V3CrB2 (Fmm2)

This crystal was modelled from Cr2B (I4/mcm) by replacing 75% of the Cr by V in an ordered pattern.

Method
We optimised the atoms and lattice with plane-wave r2SCAN in our DFT code, keeping the symmetry. For comparison we relaxed it with the hybrid HSE06 (our DFT code) and PBEsol (our DFT code).

Computing times, on virtual CPUs of a shared AMD EPYC server
Method | k-points | One run
r2SCAN (our DFT code) | 12×12×12 | 2.4 min on 1 CPU
PBEsol (our DFT code) | 12×12×12 | 69 s on 1 CPU
LAK (VASP) | 12×12×12 | not given
HSE06 (our DFT code) | 10×10×10 | 86 s on 6 CPUs
RPA@r2SCAN (VASP) | n/a | not given
One run is the wall time to compute the 6-atom cell from scratch, at fixed geometry with those k-points, plus any analysis of its bands, orbitals and charges, which differs between methods. The RPA's time for a cell covers about twenty starts of its program, on the primitive cell and several k-meshes, which count as one run.

A machine-learned potential finds that this structure, once disturbed, distorts and gains at least 20 meV per atom. The properties listed below are for a state with no moment on Cr. HSE06 tends to make a metal's bands too wide and its moments too large, so a GGA is often nearer to measurement. The density of states is a broadened average over interpolated bands, and can be 20% or more from the value at the Fermi level itself.

Properties
Formation energy (eV/atom): r2SCAN gives −0.514, HSE06 gives −0.431, PBEsol gives −0.557
Volume per atom (Å³): r2SCAN gives 10.10, HSE06 gives 9.92, PBEsol gives 9.94
Density of states within 0.4 eV of E_F (states/eV per atom): r2SCAN gives 0.62, HSE06 gives 0.45, PBEsol gives 0.65

It has no band gap in r2SCAN, and the states at the Fermi level are mainly V d and Cr d. It has none in HSE06 either.

Stability
At 0 K, r2SCAN finds it unstable, with imaginary vibration at the zone centre (down to 207i cm⁻¹). The RPA's numerical error is about 5 meV per atom in a crystal with a clear gap and 15 in one without, or at times three times that, so it doesn't resolve smaller differences. Its formation energies count from magnetic elements whose own energies can be 0.1 to 0.2 eV per atom off. In RPA@r2SCAN (VASP), at the r2SCAN geometry, this crystal's formation energy from the elements is −0.521 eV/atom.

Structure
The crystal is orthorhombic (Fmm2). Its primitive cell in JSON:
{"lattice_angstrom": [[-2.6463, 2.6463, 2.1816], [2.6463, -2.6463, 2.1816], [2.6235, 2.6235, -2.1816]], "species": ["B", "B", "V", "V", "V", "Cr"], "fractional": [[0.2512, 0.2488, 0.0], [0.7512, 0.7488, 0.0], [0.6675, 0.1661, 0.8336], [0.3339, 0.8325, 0.1664], [0.1649, 0.3351, 0.5], [0.8313, 0.6687, 0.5]]}